Relaxed structures: C

Sheets with different numbers of (0001) layers were taken from layered C, stacked as in the bulk. Each sheet stands free in vacuum, and its atoms and in-plane lattice relaxed.

C (R-3m), relaxed in optB86b-vdW (VASP):
{"group": "R-3m", "cell": {"a": 2.467, "c": 20.326}, "sites": [["C", "6c", 0, 0, 0.0814], ["C", "6c", 0, 0, 0.2519]]}

C (R-3m), relaxed in LDA (CP2K):
{"group": "R-3m", "cell": {"a": 2.445, "c": 20.294}, "sites": [["C", "6c", 0, 0, 0.0809], ["C", "6c", 0, 0, 0.2524]]}

A sheet of C (R-3m), 2 layers, relaxed in rVV10 (our DFT code):
4
Lattice="2.47 0 0 -1.235 2.1391 0 0 0 16.5014" pbc="T T F"
C 0 0 6.445
C 1.235 0.713 6.445
C 0 0 10.056
C 1.235 0.713 10.056

A sheet of C (R-3m), 2 layers, relaxed in optB86b-vdW (VASP):
4
Lattice="2.4668 0 0 -1.2334 2.1363 0 0 0 16.5014" pbc="T T F"
C 0 0 6.473
C 1.233 0.712 6.473
C 0 0 10.029
C 1.233 0.712 10.029

A sheet of C (R-3m), 4 layers, relaxed in rVV10 (our DFT code):
8
Lattice="2.47 0 0 -1.235 2.1391 0 0 0 23.3774" pbc="T T F"
C 0 0 6.402
C 1.235 0.713 6.402
C 0 0 9.988
C 1.235 0.713 9.989
C 1.235 0.713 13.389
C 0 1.426 13.389
C 1.235 0.713 16.975
C 0 1.426 16.975

A sheet of C (R-3m), 4 layers, relaxed in optB86b-vdW (VASP):
8
Lattice="2.467 0 0 -1.2335 2.1364 0 0 0 23.3774" pbc="T T F"
C 0 0 6.48
C 1.233 0.712 6.48
C 0 0 10.024
C 1.233 0.712 10.025
C 1.233 0.712 13.353
C 0 1.424 13.353
C 1.233 0.712 16.897
C 0 1.424 16.897

A sheet of C (R-3m), 4 layers, relaxed in r2SCAN+rVV10 (our DFT code):
8
Lattice="2.4551 0 0 -1.2275 2.1261 0 0 0 23.3774" pbc="T T F"
C 0 0 6.422
C 1.228 0.709 6.422
C 0 0 10.004
C 1.228 0.709 10.004
C 1.228 0.709 13.373
C 0 1.417 13.373
C 1.228 0.709 16.955
C 0 1.417 16.955

A sheet of C (R-3m), 4 layers, relaxed in LDA (CP2K):
8
Lattice="2.4451 0 0 -1.2226 2.1176 0 0 0 23.3774" pbc="T T F"
C 0 0 6.5
C 1.223 0.706 6.5
C 0 0 10.041
C 1.223 0.706 10.042
C 1.223 0.706 13.335
C 0 1.412 13.336
C 1.223 0.706 16.877
C 0 1.412 16.877
